Relaxed structures: CrSb

Films of CrSb were cut with (10-10) or (11-20) faces. Each has the bulk's composition, and bare surfaces. The in-plane lattice was held at the bulk's, and all atoms relaxed.

The (10-10) surface of CrSb (P63/mmc), 10.4 Å film, spin-polarized, relaxed in PBE (GPAW):
12
Lattice="4.0082 0 0 0 5.851 0 0 0 22.2737" pbc="T T F"
Sb 0 4.388 6.489
Cr 2.004 2.978 7.698
Cr 2.004 5.799 7.698
Sb 0 1.463 8.793
Sb 2.004 4.388 10.015
Cr 0 0 11.137
Cr 0 2.926 11.137
Sb 2.004 1.463 12.259
Sb 0 4.388 13.48
Cr 2.004 0.052 14.576
Cr 2.004 2.873 14.576
Sb 0 1.463 15.784
